Relaxed structures: KTaAs2

Biaxial strain was applied to KTaAs2 in the (001) plane. Positive strain is tensile. Indices refer to the conventional cell of the ordered crystal (I-42d). The atoms and the rest of the lattice relaxed, so that the only stress is the imposed one.

KTaAs2 (I-42d), relaxed in HSE06:
{"group": "I-42d", "cell": {"a": 7.121, "c": 10.77}, "sites": [["As", "8d", 0.1391, 0.75, 0.625], ["K", "4a", 0, 0, 0], ["Ta", "4b", 0, 0, 0.5]]}

KTaAs2 (I-42d), relaxed in r2SCAN+SOC:
{"group": "I-42d", "cell": {"a": 7.134, "c": 10.572}, "sites": [["As", "8d", 0.1429, 0.75, 0.625], ["K", "4a", 0, 0, 0], ["Ta", "4b", 0, 0, 0.5]]}

KTaAs2 (I-42d), -0.8% biaxial strain in the (001) plane, relaxed in HSE06:
{"group": "I-42d", "cell": {"a": 7.065, "c": 10.906}, "sites": [["As", "8d", 0.1398, 0.75, 0.625], ["K", "4a", 0, 0, 0], ["Ta", "4b", 0, 0, 0.5]]}

KTaAs2 (I-42d), -0.8% biaxial strain in the (001) plane, relaxed in PBEsol:
{"group": "I-42d", "cell": {"a": 7.002, "c": 10.831}, "sites": [["As", "8d", 0.1439, 0.75, 0.625], ["K", "4a", 0, 0, 0], ["Ta", "4b", 0, 0, 0.5]]}

KTaAs2 (I-42d), -0.8% biaxial strain in the (001) plane, relaxed in r2SCAN:
{"group": "I-42d", "cell": {"a": 7.076, "c": 10.738}, "sites": [["As", "8d", 0.1432, 0.75, 0.625], ["K", "4a", 0, 0, 0], ["Ta", "4b", 0, 0, 0.5]]}

KTaAs2 (I-42d), -0.8% biaxial strain in the (001) plane, relaxed in r2SCAN+SOC:
{"group": "I-42d", "cell": {"a": 7.078, "c": 10.717}, "sites": [["As", "8d", 0.1435, 0.75, 0.625], ["K", "4a", 0, 0, 0], ["Ta", "4b", 0, 0, 0.5]]}

KTaAs2 (I-42d), +0.8% biaxial strain in the (001) plane, relaxed in HSE06:
{"group": "I-42d", "cell": {"a": 7.179, "c": 10.631}, "sites": [["As", "8d", 0.1382, 0.75, 0.625], ["K", "4a", 0, 0, 0], ["Ta", "4b", 0, 0, 0.5]]}

KTaAs2 (I-42d), +0.8% biaxial strain in the (001) plane, relaxed in PBEsol:
{"group": "I-42d", "cell": {"a": 7.115, "c": 10.534}, "sites": [["As", "8d", 0.1429, 0.75, 0.625], ["K", "4a", 0, 0, 0], ["Ta", "4b", 0, 0, 0.5]]}

KTaAs2 (I-42d), +0.8% biaxial strain in the (001) plane, relaxed in r2SCAN:
{"group": "I-42d", "cell": {"a": 7.19, "c": 10.453}, "sites": [["As", "8d", 0.1417, 0.75, 0.625], ["K", "4a", 0, 0, 0], ["Ta", "4b", 0, 0, 0.5]]}

KTaAs2 (I-42d), +0.8% biaxial strain in the (001) plane, relaxed in r2SCAN+SOC:
{"group": "I-42d", "cell": {"a": 7.192, "c": 10.43}, "sites": [["As", "8d", 0.1421, 0.75, 0.625], ["K", "4a", 0, 0, 0], ["Ta", "4b", 0, 0, 0.5]]}

KTaAs2 (I-42d), +1.6% biaxial strain in the (001) plane, relaxed in HSE06:
{"group": "I-42d", "cell": {"a": 7.236, "c": 10.504}, "sites": [["As", "8d", 0.1371, 0.75, 0.625], ["K", "4a", 0, 0, 0], ["Ta", "4b", 0, 0, 0.5]]}

KTaAs2 (I-42d), +1.6% biaxial strain in the (001) plane, relaxed in PBEsol:
{"group": "I-42d", "cell": {"a": 7.172, "c": 10.39}, "sites": [["As", "8d", 0.1422, 0.75, 0.625], ["K", "4a", 0, 0, 0], ["Ta", "4b", 0, 0, 0.5]]}

KTaAs2 (I-42d), +1.6% biaxial strain in the (001) plane, relaxed in r2SCAN:
{"group": "I-42d", "cell": {"a": 7.248, "c": 10.32}, "sites": [["As", "8d", 0.1407, 0.75, 0.625], ["K", "4a", 0, 0, 0], ["Ta", "4b", 0, 0, 0.5]]}

KTaAs2 (I-42d), +1.6% biaxial strain in the (001) plane, relaxed in r2SCAN+SOC:
{"group": "I-42d", "cell": {"a": 7.249, "c": 10.297}, "sites": [["As", "8d", 0.1411, 0.75, 0.625], ["K", "4a", 0, 0, 0], ["Ta", "4b", 0, 0, 0.5]]}

KTaAs2 (I-42d), +1.6% biaxial strain in the (001) plane, other dimensions held, relaxed in HSE06:
{"group": "I-42d", "cell": {"a": 7.236, "c": 10.767}, "sites": [["As", "8d", 0.1316, 0.75, 0.625], ["K", "4a", 0, 0, 0], ["Ta", "4b", 0, 0, 0.5]]}

KTaAs2 (I-42d), +1.6% biaxial strain in the (001) plane, other dimensions held, relaxed in PBEsol:
{"group": "I-42d", "cell": {"a": 7.172, "c": 10.679}, "sites": [["As", "8d", 0.1361, 0.75, 0.625], ["K", "4a", 0, 0, 0], ["Ta", "4b", 0, 0, 0.5]]}

KTaAs2 (I-42d), +1.6% biaxial strain in the (001) plane, other dimensions held, relaxed in r2SCAN:
{"group": "I-42d", "cell": {"a": 7.248, "c": 10.592}, "sites": [["As", "8d", 0.1354, 0.75, 0.625], ["K", "4a", 0, 0, 0], ["Ta", "4b", 0, 0, 0.5]]}

KTaAs2 (I-42d), +1.6% biaxial strain in the (001) plane, other dimensions held, relaxed in r2SCAN+SOC:
{"group": "I-42d", "cell": {"a": 7.249, "c": 10.57}, "sites": [["As", "8d", 0.1357, 0.75, 0.625], ["K", "4a", 0, 0, 0], ["Ta", "4b", 0, 0, 0.5]]}
